Relaxed structures: CaZnP

In CaZnP, every Ca atom was replaced by Mg or Sr. Each began in the structure of CaZnP, and the atoms and the lattice relaxed within its symmetry.

CaZnP (C2/m), relaxed in PBEsol+D3(BJ) (VASP):
{"group": "C2/m", "cell": {"a": 9.616, "b": 3.985, "c": 6.274, "beta": 100.9}, "sites": [["Ca", "4i", 0.1196, 0, 0.2908], ["P", "4i", 0.1758, 0, 0.749], ["Zn", "4i", 0.1156, 0.5, 0.9321]]}

CaZnP (C2/m), relaxed in mBEEF (VASP):
{"group": "C2/m", "cell": {"a": 9.869, "b": 4.112, "c": 6.503, "beta": 100.4}, "sites": [["Ca", "4i", 0.1206, 0, 0.2916], ["P", "4i", 0.1758, 0, 0.7516], ["Zn", "4i", 0.1155, 0.5, 0.9327]]}

CaZnP (C2/m), relaxed in r2SCAN0 (our DFT code):
{"group": "C2/m", "cell": {"a": 9.808, "b": 4.064, "c": 6.501, "beta": 100.86}, "sites": [["Ca", "4i", 0.1203, 0, 0.2949], ["P", "4i", 0.176, 0, 0.7502], ["Zn", "4i", 0.1172, 0.5, 0.9339]]}

MgZnP (C2/m), relaxed in PBEsol (our DFT code):
{"group": "C2/m", "cell": {"a": 8.666, "b": 3.836, "c": 6.636, "beta": 99.95}, "sites": [["Mg", "4i", 0.1256, 0, 0.3258], ["P", "4i", 0.1769, 0, 0.7297], ["Zn", "4i", 0.1223, 0.5, 0.9392]]}

MgZnP (C2/m), relaxed in r2SCAN (our DFT code):
{"group": "C2/m", "cell": {"a": 8.659, "b": 3.864, "c": 6.701, "beta": 99.62}, "sites": [["Mg", "4i", 0.1269, 0, 0.3313], ["P", "4i", 0.1776, 0, 0.7304], ["Zn", "4i", 0.1214, 0.5, 0.9382]]}

MgZnP (C2/m), relaxed in PBEsol+D3(BJ) (VASP):
{"group": "C2/m", "cell": {"a": 8.632, "b": 3.77, "c": 6.485, "beta": 100.56}, "sites": [["Mg", "4i", 0.1235, 0, 0.3188], ["P", "4i", 0.1761, 0, 0.7259], ["Zn", "4i", 0.122, 0.5, 0.9382]]}

MgZnP (C2/m), relaxed in mBEEF (VASP):
{"group": "C2/m", "cell": {"a": 8.58, "b": 3.883, "c": 6.724, "beta": 98.95}, "sites": [["Mg", "4i", 0.1273, 0, 0.3336], ["P", "4i", 0.179, 0, 0.7278], ["Zn", "4i", 0.1171, 0.5, 0.9283]]}

MgZnP (C2/m), relaxed in r2SCAN0 (our DFT code):
{"group": "C2/m", "cell": {"a": 8.664, "b": 3.857, "c": 6.715, "beta": 99.74}, "sites": [["Mg", "4i", 0.1269, 0, 0.3322], ["P", "4i", 0.1778, 0, 0.7296], ["Zn", "4i", 0.1218, 0.5, 0.938]]}

SrZnP (C2/m), relaxed in PBEsol (our DFT code):
{"group": "C2/m", "cell": {"a": 10.164, "b": 4.215, "c": 6.502, "beta": 100.02}, "sites": [["P", "4i", 0.1767, 0, 0.7705], ["Sr", "4i", 0.1208, 0, 0.2878], ["Zn", "4i", 0.1144, 0.5, 0.9337]]}

SrZnP (C2/m), relaxed in r2SCAN (our DFT code):
{"group": "C2/m", "cell": {"a": 10.278, "b": 4.249, "c": 6.598, "beta": 100.02}, "sites": [["P", "4i", 0.1764, 0, 0.7697], ["Sr", "4i", 0.121, 0, 0.2887], ["Zn", "4i", 0.1144, 0.5, 0.934]]}

SrZnP (C2/m), relaxed in PBEsol+D3(BJ) (VASP):
{"group": "C2/m", "cell": {"a": 10.065, "b": 4.156, "c": 6.4, "beta": 100.13}, "sites": [["P", "4i", 0.1767, 0, 0.769], ["Sr", "4i", 0.1205, 0, 0.2891], ["Zn", "4i", 0.1137, 0.5, 0.9322]]}

SrZnP (C2/m), relaxed in r2SCAN0 (our DFT code):
{"group": "C2/m", "cell": {"a": 10.279, "b": 4.238, "c": 6.626, "beta": 100.26}, "sites": [["P", "4i", 0.1766, 0, 0.7677], ["Sr", "4i", 0.1205, 0, 0.2897], ["Zn", "4i", 0.1161, 0.5, 0.9343]]}

SrZnP (C2/m), held on the lattice of CaZnP, relaxed in HSE06 (our DFT code):
{"group": "C2/m", "cell": {"a": 9.82, "b": 4.075, "c": 6.542, "beta": 100.89}, "sites": [["P", "4i", 0.177, 0, 0.763], ["Sr", "4i", 0.1206, 0, 0.2954], ["Zn", "4i", 0.1163, 0.5, 0.9356]]}

SrZnP (C2/m), held on the lattice of CaZnP, relaxed in PBEsol (our DFT code):
{"group": "C2/m", "cell": {"a": 9.715, "b": 4.037, "c": 6.38, "beta": 100.73}, "sites": [["P", "4i", 0.1768, 0, 0.7665], ["Sr", "4i", 0.1209, 0, 0.2933], ["Zn", "4i", 0.1141, 0.5, 0.9343]]}

SrZnP (C2/m), held on the lattice of CaZnP, relaxed in r2SCAN (our DFT code):
{"group": "C2/m", "cell": {"a": 9.802, "b": 4.071, "c": 6.455, "beta": 100.68}, "sites": [["P", "4i", 0.1767, 0, 0.7666], ["Sr", "4i", 0.121, 0, 0.2941], ["Zn", "4i", 0.1142, 0.5, 0.9349]]}

SrZnP (C2/m), held on the lattice of CaZnP, relaxed in PBEsol+D3(BJ) (VASP):
{"group": "C2/m", "cell": {"a": 9.615, "b": 3.985, "c": 6.274, "beta": 100.9}, "sites": [["P", "4i", 0.1767, 0, 0.7655], ["Sr", "4i", 0.1208, 0, 0.2938], ["Zn", "4i", 0.1134, 0.5, 0.9328]]}

SrZnP (C2/m), held on the lattice of CaZnP, relaxed in mBEEF (VASP):
{"group": "C2/m", "cell": {"a": 9.832, "b": 4.114, "c": 6.52, "beta": 100.91}, "sites": [["P", "4i", 0.1767, 0, 0.7645], ["Sr", "4i", 0.121, 0, 0.2933], ["Zn", "4i", 0.1152, 0.5, 0.9335]]}

SrZnP (C2/m), held on the lattice of CaZnP, relaxed in r2SCAN0 (our DFT code):
{"group": "C2/m", "cell": {"a": 9.808, "b": 4.063, "c": 6.502, "beta": 100.86}, "sites": [["P", "4i", 0.1768, 0, 0.7645], ["Sr", "4i", 0.1206, 0, 0.2948], ["Zn", "4i", 0.1158, 0.5, 0.9356]]}
